Crystal record: Zr8N2O3 (C2/m)

The starting structure is a calculated one from the Alexandria database (agm005645170).

r2SCAN: meta-GGA DFT (our DFT code), gave the structure
HSE06: hybrid DFT (our DFT code), at the r2SCAN geometry
PBEsol: plane-wave DFT (our DFT code), relaxed for itself
MACE-MPA-0: machine-learned potential, relaxed for itself

Computing times, on virtual CPUs of a shared AMD EPYC server
Method | k-points | One run
r2SCAN (our DFT code) | 6×6×6 | 92 s on 1 CPU
r2SCAN (VASP) | 6×6×6 | not given
PBEsol (our DFT code) | 6×6×6 | 70 s on 1 CPU
r2SCAN (our DFT code, second run) | 6×6×6 | 62 s on 1 CPU
HSE06 (our DFT code) | 6×6×6 | 52 s on 8 CPUs
HSE03 (our DFT code) | 6×6×6 | 52 s on 8 CPUs
MACE-MPA-0 | n/a | under 1 s on 1 CPU
One run is the wall time to compute the 13-atom cell from scratch, at fixed geometry with those k-points, plus any analysis of its bands, orbitals and charges, which differs between methods.

HSE06 tends to make a metal's bands too wide and its moments too large, so a GGA is often nearer to measurement. The density of states is a broadened average over interpolated bands, and can be 20% or more from the value at the Fermi level itself.

Monoclinic, C2/m (No. 12), with a = 10.508 Å, b = 6.489 Å, c = 5.665 Å, β = 90.3°
N 4i (0.2573, 0, 0.003)
O 2a (0, 0, 0), 4h (0, 0.245, 1/2)
Zr 4i (0.1308, 0, 0.324), 4i (0.6293, 0, 0.330), 8j (0.3716, 0.252, 0.158)

At 0 K, PBEsol finds no imaginary vibration at the zone centre.

Property | r2SCAN | HSE06 | PBEsol | MACE-MPA-0
Formation energy (eV/atom) | −1.942 | n/a | −1.895 | −1.789
Volume per atom (Å³) | 14.85 | n/a | 14.46 | 15.04
Bulk modulus (GPa) | n/a | n/a | 188 | 180
Density of states within 0.4 eV of E_F (states/eV per atom) | 0.40 | 0.29 | 0.47 | n/a
Shear modulus (GPa) | n/a | n/a | 103 | 82
Debye temperature from elasticity (K) | n/a | n/a | 516 | 467
Highest phonon at Γ (cm⁻¹) | n/a | n/a | 563 | 521

It has no band gap in r2SCAN, and the states at the Fermi level are mainly Zr d. It has none in HSE06 or HSE03 either.